Relaxed structures: SiS2

The crystal structure of SiS2 was changed from Ibam to I-42d, P21/c or pyrite. The composition was held, and the atoms and the lattice relaxed within each structure's symmetry.

SiS2 (Ibam), relaxed in PBE+D3(BJ) (VASP):
{"group": "Ibam", "cell": {"a": 5.392, "b": 9.544, "c": 5.52}, "sites": [["S", "8j", 0.2173, 0.1195, 0], ["Si", "4a", 0, 0, 0.25]]}

SiS2 (I-42d), relaxed in PBE+D3(BJ) (VASP):
{"group": "I-42d", "cell": {"a": 5.383, "c": 8.773}, "sites": [["S", "8d", 0.2327, 0.75, 0.125], ["Si", "4a", 0, 0, 0]]}

SiS2 (P21/c), relaxed in PBE+D3(BJ) (VASP):
{"group": "P2_1/c", "cell": {"a": 6.153, "b": 7.691, "c": 5.821, "beta": 104.18}, "sites": [["S", "4e", 0.2303, 0.6099, 0.5105], ["S", "4e", 0.2571, 0.1363, 0.4984], ["Si", "4e", 0.125, 0.1353, 0.122]]}

SiS2 (Pa-3), relaxed in PBE+D3(BJ) (VASP):
{"group": "Pa-3", "cell": {"a": 5.68}, "sites": [["S", "8c", 0.1521, 0.6521, 0.8479], ["Si", "4a", 0, 0, 0]]}
